Relaxed structures: SrHfP2

In SrHfP2, one P atom in 14 (6-fold site) was replaced by Ge, Sb or Te. All runs used one cell of 28 atoms, in which the atoms and the lattice relaxed.

SrHfP2 (R3m), relaxed in HSE06:
{"group": "R3m", "cell": {"a": 3.878, "c": 21.134}, "sites": [["Hf", "3a", 0, 0, 0.1709], ["P", "3a", 0, 0, 0.5722], ["P", "3a", 0, 0, 0.7676], ["Sr", "3a", 0, 0, 0.0001]]}

SrHfP2 (R3m), relaxed in HISS:
{"group": "R3m", "cell": {"a": 3.878, "c": 21.104}, "sites": [["Hf", "3a", 0, 0, 0.8293], ["P", "3a", 0, 0, 0.2322], ["P", "3a", 0, 0, 0.4278], ["Sr", "3a", 0, 0, 0.9999]]}

Ge substituting for P (6-fold site) in SrHfP2 (R3m), 1 in 14, relaxed in r2SCAN:
{"group": "R3", "cell": {"a": 10.286, "c": 21.224}, "sites": [["Ge", "3a", 0, 0, 0.1404], ["Hf", "3a", 0, 0, 0.5432], ["Hf", "9b", 0.0484, 0.8076, 0.2106], ["Hf", "9b", 0.1436, 0.4291, 0.5433], ["P", "3a", 0, 0, 0.9462], ["P", "9b", 0.0472, 0.8102, 0.8095], ["P", "9b", 0.0478, 0.8103, 0.6131], ["P", "9b", 0.1422, 0.4298, 0.1428], ["P", "9b", 0.1433, 0.4295, 0.9461], ["Sr", "3a", 0, 0, 0.7147], ["Sr", "9b", 0.0453, 0.8078, 0.3814], ["Sr", "9b", 0.1394, 0.4245, 0.7131]]}

Ge substituting for P (6-fold site) in SrHfP2 (R3m), 1 in 14, relaxed in PBEsol:
{"group": "R3", "cell": {"a": 10.133, "c": 21.058}, "sites": [["Ge", "3a", 0, 0, 0.717], ["Hf", "3a", 0, 0, 0.3143], ["Hf", "9b", 0.0473, 0.2374, 0.9807], ["Hf", "9b", 0.1394, 0.7154, 0.3129], ["P", "3a", 0, 0, 0.9101], ["P", "9b", 0.0462, 0.2375, 0.3817], ["P", "9b", 0.047, 0.2367, 0.5771], ["P", "9b", 0.1434, 0.714, 0.7149], ["P", "9b", 0.1441, 0.7145, 0.9101], ["Sr", "3a", 0, 0, 0.1422], ["Sr", "9b", 0.0484, 0.2426, 0.811], ["Sr", "9b", 0.1414, 0.7122, 0.1422]]}

Ge substituting for P (6-fold site) in SrHfP2 (R3m), 1 in 14, relaxed in HSE06:
{"group": "R3", "cell": {"a": 10.274, "c": 21.23}, "sites": [["Ge", "3a", 0, 0, 0.14], ["Hf", "3a", 0, 0, 0.5433], ["Hf", "9b", 0.0484, 0.8077, 0.2107], ["Hf", "9b", 0.1436, 0.4293, 0.5434], ["P", "3a", 0, 0, 0.9464], ["P", "9b", 0.0472, 0.8102, 0.8092], ["P", "9b", 0.0477, 0.8104, 0.6133], ["P", "9b", 0.1422, 0.4299, 0.1426], ["P", "9b", 0.1432, 0.4294, 0.9464], ["Sr", "3a", 0, 0, 0.7147], ["Sr", "9b", 0.0452, 0.8077, 0.3814], ["Sr", "9b", 0.1393, 0.4243, 0.713]]}

Ge substituting for P (6-fold site) in SrHfP2 (R3m), 1 in 14, relaxed in HISS:
{"group": "R3", "cell": {"a": 10.269, "c": 21.202}, "sites": [["Ge", "3a", 0, 0, 0.7171], ["Hf", "3a", 0, 0, 0.3138], ["Hf", "9b", 0.0476, 0.2374, 0.9803], ["Hf", "9b", 0.1412, 0.7151, 0.3131], ["P", "3a", 0, 0, 0.9109], ["P", "9b", 0.0457, 0.2367, 0.3812], ["P", "9b", 0.0472, 0.2374, 0.5775], ["P", "9b", 0.1435, 0.7138, 0.7145], ["P", "9b", 0.1437, 0.7144, 0.9106], ["Sr", "3a", 0, 0, 0.1425], ["Sr", "9b", 0.0483, 0.2421, 0.8107], ["Sr", "9b", 0.141, 0.7119, 0.1425]]}

Sb substituting for P (6-fold site) in SrHfP2 (R3m), 1 in 14, relaxed in r2SCAN:
{"group": "R3", "cell": {"a": 10.341, "c": 21.348}, "sites": [["Hf", "3a", 0, 0, 0.6856], ["Hf", "9b", 0.0512, 0.7995, 0.3559], ["Hf", "9b", 0.143, 0.4316, 0.686], ["P", "3a", 0, 0, 0.0883], ["P", "9b", 0.0458, 0.8093, 0.9524], ["P", "9b", 0.05, 0.8138, 0.7566], ["P", "9b", 0.1423, 0.4306, 0.2861], ["P", "9b", 0.1444, 0.4305, 0.0884], ["Sb", "3a", 0, 0, 0.2804], ["Sr", "3a", 0, 0, 0.8582], ["Sr", "9b", 0.0438, 0.8073, 0.5249], ["Sr", "9b", 0.1327, 0.4175, 0.8536]]}

Sb substituting for P (6-fold site) in SrHfP2 (R3m), 1 in 14, relaxed in PBEsol:
{"group": "R3", "cell": {"a": 10.193, "c": 21.135}, "sites": [["Hf", "3a", 0, 0, 0.6853], ["Hf", "9b", 0.0511, 0.7985, 0.3558], ["Hf", "9b", 0.1427, 0.4311, 0.6859], ["P", "3a", 0, 0, 0.0894], ["P", "9b", 0.0461, 0.8094, 0.952], ["P", "9b", 0.0506, 0.8149, 0.7572], ["P", "9b", 0.142, 0.4301, 0.2854], ["P", "9b", 0.145, 0.4314, 0.0888], ["Sb", "3a", 0, 0, 0.2803], ["Sr", "3a", 0, 0, 0.8584], ["Sr", "9b", 0.044, 0.8073, 0.5249], ["Sr", "9b", 0.1322, 0.417, 0.8536]]}

Sb substituting for P (6-fold site) in SrHfP2 (R3m), 1 in 14, relaxed in HSE06:
{"group": "R3", "cell": {"a": 10.334, "c": 21.317}, "sites": [["Hf", "3a", 0, 0, 0.6857], ["Hf", "9b", 0.0512, 0.7996, 0.356], ["Hf", "9b", 0.143, 0.4318, 0.6861], ["P", "3a", 0, 0, 0.0885], ["P", "9b", 0.0457, 0.8092, 0.9521], ["P", "9b", 0.0503, 0.814, 0.7568], ["P", "9b", 0.1423, 0.4307, 0.2858], ["P", "9b", 0.1444, 0.4305, 0.0886], ["Sb", "3a", 0, 0, 0.2801], ["Sr", "3a", 0, 0, 0.8582], ["Sr", "9b", 0.0437, 0.8073, 0.5249], ["Sr", "9b", 0.1328, 0.4176, 0.8537]]}

Sb substituting for P (6-fold site) in SrHfP2 (R3m), 1 in 14, relaxed in HISS:
{"group": "R3", "cell": {"a": 10.333, "c": 21.287}, "sites": [["Hf", "3a", 0, 0, 0.3142], ["Hf", "9b", 0.0445, 0.2349, 0.9805], ["Hf", "9b", 0.1333, 0.7179, 0.3107], ["P", "3a", 0, 0, 0.9116], ["P", "9b", 0.0448, 0.2359, 0.3808], ["P", "9b", 0.0474, 0.2364, 0.5781], ["P", "9b", 0.1424, 0.7123, 0.7144], ["P", "9b", 0.1472, 0.7169, 0.91], ["Sb", "3a", 0, 0, 0.7199], ["Sr", "3a", 0, 0, 0.1419], ["Sr", "9b", 0.0485, 0.2489, 0.813], ["Sr", "9b", 0.1406, 0.7103, 0.1418]]}

Te substituting for P (6-fold site) in SrHfP2 (R3m), 1 in 14, relaxed in r2SCAN:
{"group": "R3", "cell": {"a": 10.344, "c": 21.295}, "sites": [["Hf", "3a", 0, 0, 0.3149], ["Hf", "9b", 0.0404, 0.2339, 0.9812], ["Hf", "9b", 0.1259, 0.7194, 0.3097], ["P", "3a", 0, 0, 0.9111], ["P", "9b", 0.0472, 0.2358, 0.5787], ["P", "9b", 0.0475, 0.2373, 0.381], ["P", "9b", 0.1414, 0.7119, 0.7147], ["P", "9b", 0.1493, 0.7183, 0.9094], ["Sr", "3a", 0, 0, 0.1413], ["Sr", "9b", 0.0476, 0.248, 0.8136], ["Sr", "9b", 0.1427, 0.7123, 0.1418], ["Te", "3a", 0, 0, 0.7178]]}

Te substituting for P (6-fold site) in SrHfP2 (R3m), 1 in 14, relaxed in PBEsol:
{"group": "R3", "cell": {"a": 10.204, "c": 21.096}, "sites": [["Hf", "3a", 0, 0, 0.7437], ["Hf", "9b", 0.0414, 0.2346, 0.4098], ["Hf", "9b", 0.1257, 0.7191, 0.7385], ["P", "3a", 0, 0, 0.339], ["P", "9b", 0.047, 0.2352, 0.0069], ["P", "9b", 0.0474, 0.2373, 0.8102], ["P", "9b", 0.1416, 0.7122, 0.1439], ["P", "9b", 0.1505, 0.7194, 0.3373], ["Sr", "3a", 0, 0, 0.5699], ["Sr", "9b", 0.0472, 0.2477, 0.2419], ["Sr", "9b", 0.1425, 0.7125, 0.5706], ["Te", "3a", 0, 0, 0.146]]}

Te substituting for P (6-fold site) in SrHfP2 (R3m), 1 in 14, relaxed in HSE06:
{"group": "R3", "cell": {"a": 10.329, "c": 21.276}, "sites": [["Hf", "3a", 0, 0, 0.7435], ["Hf", "9b", 0.0405, 0.234, 0.4097], ["Hf", "9b", 0.1258, 0.7194, 0.7382], ["P", "3a", 0, 0, 0.3395], ["P", "9b", 0.0472, 0.2357, 0.0071], ["P", "9b", 0.0476, 0.2374, 0.81], ["P", "9b", 0.1413, 0.712, 0.1437], ["P", "9b", 0.1497, 0.7186, 0.3377], ["Sr", "3a", 0, 0, 0.5698], ["Sr", "9b", 0.0474, 0.2477, 0.2421], ["Sr", "9b", 0.1428, 0.7124, 0.5704], ["Te", "3a", 0, 0, 0.1462]]}

Te substituting for P (6-fold site) in SrHfP2 (R3m), 1 in 14, relaxed in HISS:
{"group": "R3", "cell": {"a": 10.321, "c": 21.251}, "sites": [["Hf", "3a", 0, 0, 0.3148], ["Hf", "9b", 0.0408, 0.2341, 0.9811], ["Hf", "9b", 0.1262, 0.7192, 0.3096], ["P", "3a", 0, 0, 0.911], ["P", "9b", 0.0472, 0.2357, 0.5786], ["P", "9b", 0.0476, 0.2375, 0.3813], ["P", "9b", 0.1413, 0.7121, 0.715], ["P", "9b", 0.1494, 0.7185, 0.9092], ["Sr", "3a", 0, 0, 0.1413], ["Sr", "9b", 0.0474, 0.2478, 0.8137], ["Sr", "9b", 0.1428, 0.7124, 0.1418], ["Te", "3a", 0, 0, 0.7178]]}
